Relaxed structures: Th2N2Se

In Th2N2Se, one Se atom in 6 was replaced by S, Sb or Te. All runs used one cell of 30 atoms, in which the atoms and the lattice relaxed.

Th2N2Se (P-3m1), relaxed in r2SCAN:
{"group": "P-3m1", "cell": {"a": 4.04, "c": 7.194}, "sites": [["N", "2d", "1/3", "2/3", 0.6259], ["Se", "1a", 0, 0, 0], ["Th", "2d", "1/3", "2/3", 0.2966]]}

S substituting for Se in Th2N2Se (P-3m1), 1 in 6, relaxed in r2SCAN:
{"group": "P-31m", "cell": {"a": 6.992, "c": 14.311}, "sites": [["N", "6k", 0, 0.3323, 0.3118], ["N", "6k", 0, 0.3343, 0.8148], ["S", "1a", 0, 0, 0], ["Se", "1b", 0, 0, 0.5], ["Se", "2c", "1/3", "2/3", 0], ["Se", "2d", "1/3", "2/3", 0.5], ["Th", "6k", 0, 0.3309, 0.1462], ["Th", "6k", 0, 0.3337, 0.6492]]}

S substituting for Se in Th2N2Se (P-3m1), 1 in 6, relaxed in PBEsol:
{"group": "P-31m", "cell": {"a": 6.928, "c": 14.119}, "sites": [["N", "6k", 0, 0.3321, 0.3121], ["N", "6k", 0, 0.3347, 0.8153], ["S", "1a", 0, 0, 0], ["Se", "1b", 0, 0, 0.5], ["Se", "2c", "1/3", "2/3", 0], ["Se", "2d", "1/3", "2/3", 0.5], ["Th", "6k", 0, 0.3308, 0.1453], ["Th", "6k", 0, 0.3338, 0.6486]]}

Sb substituting for Se in Th2N2Se (P-3m1), 1 in 6, spin-polarized, relaxed in r2SCAN:
{"group": "P-31m", "cell": {"a": 7.004, "c": 14.609}, "sites": [["N", "6k", 0, 0.3325, 0.8081], ["N", "6k", 0, 0.3342, 0.3161], ["Sb", "1a", 0, 0, 0], ["Se", "1b", 0, 0, 0.5], ["Se", "2c", "1/3", "2/3", 0], ["Se", "2d", "1/3", "2/3", 0.5], ["Th", "6k", 0, 0.3328, 0.646], ["Th", "6k", 0, 0.3362, 0.1539]]}

Sb substituting for Se in Th2N2Se (P-3m1), 1 in 6, spin-polarized, relaxed in PBEsol:
{"group": "P-31m", "cell": {"a": 6.937, "c": 14.424}, "sites": [["N", "6k", 0, 0.3317, 0.8084], ["N", "6k", 0, 0.3345, 0.3165], ["Sb", "1a", 0, 0, 0], ["Se", "1b", 0, 0, 0.5], ["Se", "2c", "1/3", "2/3", 0], ["Se", "2d", "1/3", "2/3", 0.5], ["Th", "6k", 0, 0.3327, 0.6452], ["Th", "6k", 0, 0.3362, 0.1532]]}

Te substituting for Se in Th2N2Se (P-3m1), 1 in 6, relaxed in r2SCAN:
{"group": "P-31m", "cell": {"a": 7.012, "c": 14.537}, "sites": [["N", "6k", 0, 0.3315, 0.8094], ["N", "6k", 0, 0.3352, 0.3152], ["Se", "1b", 0, 0, 0.5], ["Se", "2c", "1/3", "2/3", 0], ["Se", "2d", "1/3", "2/3", 0.5], ["Te", "1a", 0, 0, 0], ["Th", "6k", 0, 0.3326, 0.6466], ["Th", "6k", 0, 0.3375, 0.1524]]}

Te substituting for Se in Th2N2Se (P-3m1), 1 in 6, relaxed in PBEsol:
{"group": "P-31m", "cell": {"a": 6.945, "c": 14.352}, "sites": [["N", "6k", 0, 0.3307, 0.8097], ["N", "6k", 0, 0.3355, 0.3156], ["Se", "1b", 0, 0, 0.5], ["Se", "2c", "1/3", "2/3", 0], ["Se", "2d", "1/3", "2/3", 0.5], ["Te", "1a", 0, 0, 0], ["Th", "6k", 0, 0.3324, 0.6459], ["Th", "6k", 0, 0.3376, 0.1518]]}
